Eu3PdNiAg (P21/m)

The starting structure is that of Dy3Pd2Ni (P21/m), with Dy replaced by Eu, and the Pd on one of its sites replaced by Ag.

VASP relaxed the atoms and the lattice in PBE+U, with PBE PAW potentials (Ni_pv, Pd, Ag, Eu), a 520 eV cutoff, Gaussian smearing of 0.1 eV, U = 6 eV on Eu f and 5×6×2 k-points along the computed cell's own vectors. The spins are collinear and spin–orbit coupling is left out, so no moment has an orbital part. An atom's moment is the part within a sphere round it, so the atoms' moments needn't add up to the cell's.

Computing times, on virtual CPUs of a shared Intel Xeon server
Method | k-points | Work | Runs | Total CPU time
PBE+U (VASP) | 5×6×2 | 1 cell of 12 atoms, relaxed | 10 | 60 h
A total includes any relaxation, mostly from another method's geometry, and further runs for band edges, spin states, other properties or references, whose cells and meshes can differ.

The PBE+U formation energy is against the pure elements, each relaxed by the same method, and has no fitted corrections. In a test on known compounds, such values lay typically 0.05 eV per atom from measured enthalpies, and over 0.18 in one case of ten. It doesn't show whether the crystal is stable against other compounds.

The crystal is monoclinic, P21/m (No. 11), with a = 6.051 Å, b = 4.474 Å, c = 12.041 Å, β = 97.4°. These and the sites are of the conventional cell, and the computed one has 12 atoms.

Element | Site | Position | Spin moment in PBE+U (μB)
Ni | 2e | 0.1948, 3/4, 0.3560 | −0.22
Pd | 2e | 0.3715, 3/4, 0.0250 | −0.05
Ag | 2e | 0.0425, 3/4, 0.6871 | 0.00
Eu | 2e | 0.4163, 1/4, 0.2096 | 6.76
Eu | 2e | 0.1035, 1/4, 0.8855 | 6.76
Eu | 2e | 0.2707, 1/4, 0.5429 | 6.77

Net spin moment of the 12-atom cell: PBE+U gives 42.85 μB
Formation energy: PBE+U gives −0.313 eV/atom
Volume: PBE+U gives 26.94 Å³ per atom

In PBE+U the state given has antiparallel spins that don't cancel, and no gap or one of under 0.1 eV. Its spins started with sizes of 1.5 μB on Ni and 7 μB on Eu. The crystal was first relaxed from a start with the spin of Eu opposed to those of the 3d metals, and one other pattern of signs was then tried at that geometry. That ended with much the same moments as the first. An order that wasn't tried may lie lower. The relaxation kept the symmetry of the atoms and their starting spins. Any distortions of under 0.02 Å were then averaged out.